Relaxed structures: Ca5Pd4Ag

Films of Ca5Pd4Ag were cut with (110) or (101) faces. Each has the bulk's composition, and bare surfaces. Indices refer to the conventional cell of the ordered crystal (P4/mmm). The in-plane lattice was held at the bulk's, and all atoms relaxed.

Ca5Pd4Ag (P4/mmm), relaxed in r2SCAN:
{"group": "P4/mmm", "cell": {"a": 3.541, "c": 17.706}, "sites": [["Ag", "1d", 0.5, 0.5, 0.5], ["Ca", "1a", 0, 0, 0], ["Ca", "2g", 0, 0, 0.1945], ["Ca", "2g", 0, 0, 0.3888], ["Pd", "2h", 0.5, 0.5, 0.0976], ["Pd", "2h", 0.5, 0.5, 0.2924]]}

Ca5Pd4Ag (P4/mmm), relaxed in PBEsol:
{"group": "P4/mmm", "cell": {"a": 3.503, "c": 17.533}, "sites": [["Ag", "1d", 0.5, 0.5, 0.5], ["Ca", "1a", 0, 0, 0], ["Ca", "2g", 0, 0, 0.1945], ["Ca", "2g", 0, 0, 0.3889], ["Pd", "2h", 0.5, 0.5, 0.0976], ["Pd", "2h", 0.5, 0.5, 0.2923]]}

The (110) surface of Ca5Pd4Ag (P4/mmm), 9.9 Å film, relaxed in r2SCAN:
40
Lattice="17.7035 0 0 0 5.0087 0 0 0 20.4033" pbc="T T F"
Ca 6.918 2.504 6.303
Ca 10.786 2.504 6.303
Ca 0 2.504 6.37
Ca 3.462 2.504 6.367
Ca 14.242 2.504 6.367
Pd 5.217 0 6.741
Ag 8.852 0 6.697
Pd 12.487 0 6.741
Pd 1.733 0 6.767
Pd 15.971 0 6.767
Pd 1.738 2.504 8.739
Pd 5.236 2.504 8.725
Ag 8.852 2.504 8.741
Pd 12.468 2.504 8.725
Pd 15.966 2.504 8.739
Ca 0 0 9.047
Ca 3.465 0 9.041
Ca 6.907 0 9.02
Ca 10.796 0 9.02
Ca 14.239 0 9.041
Ca 0 2.504 11.356
Ca 3.465 2.504 11.362
Ca 6.907 2.504 11.383
Ca 10.796 2.504 11.383
Ca 14.239 2.504 11.362
Pd 1.738 0 11.664
Pd 5.236 0 11.678
Ag 8.852 0 11.663
Pd 12.468 0 11.678
Pd 15.966 0 11.664
Pd 1.733 2.504 13.636
Pd 15.971 2.504 13.636
Pd 5.217 2.504 13.662
Ag 8.852 2.504 13.706
Pd 12.487 2.504 13.662
Ca 0 0 14.033
Ca 3.462 0 14.036
Ca 14.242 0 14.036
Ca 6.918 0 14.1
Ca 10.786 0 14.1

The (110) surface of Ca5Pd4Ag (P4/mmm), 9.9 Å film, relaxed in PBEsol:
40
Lattice="17.5278 0 0 0 4.9548 0 0 0 20.4033" pbc="T T F"
Ca 6.851 2.477 6.332
Ca 10.677 2.477 6.332
Ca 0 2.477 6.386
Ca 3.427 2.477 6.383
Ca 14.1 2.477 6.383
Ag 8.764 0 6.749
Pd 1.712 0 6.813
Pd 5.161 0 6.789
Pd 12.367 0 6.789
Pd 15.816 0 6.813
Pd 1.719 2.477 8.728
Pd 5.179 2.477 8.716
Ag 8.764 2.477 8.734
Pd 12.349 2.477 8.716
Pd 15.809 2.477 8.728
Ca 6.841 0 9.043
Ca 10.687 0 9.043
Ca 0 0 9.071
Ca 3.431 0 9.064
Ca 14.097 0 9.064
Ca 0 2.477 11.332
Ca 3.431 2.477 11.339
Ca 14.097 2.477 11.339
Ca 6.841 2.477 11.36
Ca 10.687 2.477 11.36
Pd 1.719 0 11.676
Pd 5.179 0 11.688
Ag 8.764 0 11.67
Pd 12.349 0 11.688
Pd 15.809 0 11.676
Pd 1.712 2.477 13.591
Pd 5.161 2.477 13.615
Pd 12.367 2.477 13.615
Pd 15.816 2.477 13.591
Ag 8.764 2.477 13.654
Ca 0 0 14.017
Ca 3.427 0 14.02
Ca 14.1 0 14.02
Ca 6.851 0 14.071
Ca 10.677 0 14.071

The (101) surface of Ca5Pd4Ag (P4/mmm), 13.7 Å film, relaxed in r2SCAN:
40
Lattice="18.0543 0 0 0 3.5417 0 0 0 26.0275" pbc="T T F"
Ca 10.284 0 6.503
Pd 1.237 1.771 6.878
Ca 13.792 0 7.237
Pd 5.255 1.771 7.423
Ag 8.053 1.771 7.654
Ca 17.357 0 7.862
Ca 2.979 0 8.255
Pd 11.777 1.771 8.372
Pd 15.226 1.771 9.135
Ca 6.189 0 9.371
Pd 0.81 1.771 9.739
Ca 9.816 0 9.888
Pd 4.023 1.771 10.494
Ca 13.231 0 10.621
Ca 16.701 0 11.258
Ag 7.679 1.771 11.533
Ca 2.005 0 11.882
Pd 11.241 1.771 11.937
Ca 5.281 0 12.631
Pd 14.664 1.771 12.657
Ca 9.368 0 13.397
Pd 18.039 1.771 13.37
Ca 12.644 0 14.146
Pd 3.408 1.771 14.09
Ag 6.97 1.771 14.495
Ca 16.002 0 14.77
Ca 1.418 0 15.406
Pd 10.626 1.771 15.533
Ca 4.833 0 16.14
Pd 13.839 1.771 16.289
Ca 8.46 0 16.656
Pd 17.477 1.771 16.892
Pd 2.872 1.771 17.656
Ca 11.669 0 17.772
Ca 15.346 0 18.166
Ag 6.595 1.771 18.374
Pd 9.394 1.771 18.604
Ca 0.857 0 18.79
Pd 13.412 1.771 19.149
Ca 4.364 0 19.524

The (101) surface of Ca5Pd4Ag (P4/mmm), 13.7 Å film, relaxed in PBEsol:
40
Lattice="17.8745 0 0 0 3.5036 0 0 0 26.0275" pbc="T T F"
Ca 10.182 0 6.585
Pd 1.215 1.752 6.931
Ca 13.653 0 7.299
Pd 5.237 1.752 7.495
Ag 8.008 1.752 7.76
Ca 17.172 0 7.899
Ca 2.962 0 8.282
Pd 11.657 1.752 8.444
Pd 15.069 1.752 9.186
Ca 6.139 0 9.43
Pd 0.814 1.752 9.754
Ca 9.717 0 9.94
Pd 3.967 1.752 10.505
Ca 13.104 0 10.649
Ca 16.542 0 11.265
Ag 7.61 1.752 11.563
Ca 1.978 0 11.889
Pd 11.14 1.752 11.964
Ca 5.222 0 12.622
Pd 14.533 1.752 12.659
Ca 9.281 0 13.405
Pd 17.845 1.752 13.369
Ca 12.525 0 14.138
Pd 3.363 1.752 14.064
Ag 6.893 1.752 14.464
Ca 15.835 0 14.762
Ca 1.398 0 15.379
Pd 10.536 1.752 15.522
Ca 4.786 0 16.087
Pd 13.689 1.752 16.273
Ca 8.364 0 16.597
Pd 17.309 1.752 16.842
Pd 2.846 1.752 17.584
Ca 11.541 0 17.746
Ca 15.206 0 18.129
Ag 6.494 1.752 18.267
Pd 9.266 1.752 18.532
Ca 0.849 0 18.728
Pd 13.288 1.752 19.097
Ca 4.321 0 19.443
